ZrPdCuSn (F-43m)

This crystal was built from ScPdCuSn (F-43m) by replacing Sc by Zr.

Structure relaxed by r2SCAN in our DFT code. Relaxed separately: the hybrid HSE06 (our DFT code), PBEsol (our DFT code) and the machine-learned potential PET-MAD-S 1.6.

Computing times, on virtual CPUs of a shared AMD EPYC server
Method | k-points | One run
r2SCAN (our DFT code) | 11×11×11 | 31 s on 1 CPU
PBEsol (our DFT code) | 11×11×11 | 20 s on 1 CPU
TM (VASP) | 11×11×11 | not given
r2SCAN+SOC (our DFT code) | 11×11×11 | 64 s on 1 CPU
HSE06 (our DFT code) | 9×9×9 | 29 s on 6 CPUs
HSE12s (our DFT code) | 9×9×9 | 30 s on 6 CPUs
PET-MAD-S 1.6 | n/a | under 1 s on 1 CPU
One run is the wall time to compute the 4-atom cell from scratch, at fixed geometry with those k-points, plus any analysis of its bands, orbitals and charges, which differs between methods.

The Fermi velocity is from interpolated bands, which at times puts it 10 to 20% too low. HSE06 tends to make a metal's bands too wide and its moments too large, so a GGA is often nearer to measurement. The density of states is a broadened average over interpolated bands, and can be 20% or more from the value at the Fermi level itself.

Formation energy (eV/atom): r2SCAN gives −0.498, HSE06 gives −0.616, PBEsol gives −0.526, PET-MAD-S 1.6 gives −0.513
Volume per atom (Å³): r2SCAN gives 17.23, HSE06 gives 17.24, PBEsol gives 16.89, PET-MAD-S 1.6 gives 17.16
Bulk modulus (GPa): HSE06 gives 141, PBEsol gives 148, PET-MAD-S 1.6 gives 133
Density of states at E_F (states/eV per atom): r2SCAN gives 0.34, HSE06 gives 0.30, PBEsol gives 0.36
Shear modulus (GPa): HSE06 gives 38, PBEsol gives 33, PET-MAD-S 1.6 gives 34
Highest phonon at Γ (cm⁻¹): r2SCAN gives 168, HSE06 gives 173, PBEsol gives 168, PET-MAD-S 1.6 gives 169
Mean Fermi velocity (10⁵ m/s): r2SCAN gives 6.8, HSE06 gives 7.7, PBEsol gives 6.4

It has no band gap in r2SCAN. It has none in HSE06 or HSE12s either.

At 0 K, r2SCAN finds no imaginary vibration at the zone centre.

data_ZrPdCuSn
_symmetry_space_group_name_H-M 'F-43m'
_symmetry_Int_Tables_number 216
_cell_length_a 6.508
_cell_length_b 6.508
_cell_length_c 6.508
_cell_angle_alpha 90
_cell_angle_beta 90
_cell_angle_gamma 90
loop_
_atom_site_label
_atom_site_fract_x
_atom_site_fract_y
_atom_site_fract_z
Zr1 0 0 0
Cu1 0.25 0.25 0.75
Pd1 0.25 0.25 0.25
Sn1 0 0 0.5